Relaxed structures: YNi2Ga

In YNi2Ga, every Ga atom was replaced by Ge, Cd or Pb. Each began in the structure of YNi2Ga, and the atoms and the lattice relaxed within its symmetry.

YNi2Ge (P63/mmc), relaxed in PBEsol (VASP):
{"group": "P6_3/mmc", "cell": {"a": 4.057, "c": 8.812}, "sites": [["Ge", "2a", 0, 0, 0], ["Ni", "4f", "1/3", "2/3", 0.565], ["Y", "2c", "1/3", "2/3", 0.25]]}

YNi2Cd (P63/mmc), relaxed in PBEsol (VASP):
{"group": "P6_3/mmc", "cell": {"a": 4.379, "c": 8.151}, "sites": [["Cd", "2a", 0, 0, 0], ["Ni", "4f", "1/3", "2/3", 0.5911], ["Y", "2c", "1/3", "2/3", 0.25]]}

YNi2Pb (P63/mmc), relaxed in PBEsol (VASP):
{"group": "P6_3/mmc", "cell": {"a": 4.399, "c": 8.444}, "sites": [["Ni", "4f", "1/3", "2/3", 0.5912], ["Pb", "2a", 0, 0, 0], ["Y", "2c", "1/3", "2/3", 0.25]]}

YNi2Pb (P63/mmc), held on the lattice of YNi2Ga, relaxed in r2SCAN (VASP):
{"group": "P6_3/mmc", "cell": {"a": 4.111, "c": 8.91}, "sites": [["Ni", "4f", "1/3", "2/3", 0.5954], ["Pb", "2a", 0, 0, 0], ["Y", "2c", "1/3", "2/3", 0.25]]}

YNi2Pb (P63/mmc), held on the lattice of YNi2Ga, relaxed in PBEsol (VASP):
{"group": "P6_3/mmc", "cell": {"a": 4.096, "c": 8.743}, "sites": [["Ni", "4f", "1/3", "2/3", 0.5963], ["Pb", "2a", 0, 0, 0], ["Y", "2c", "1/3", "2/3", 0.25]]}
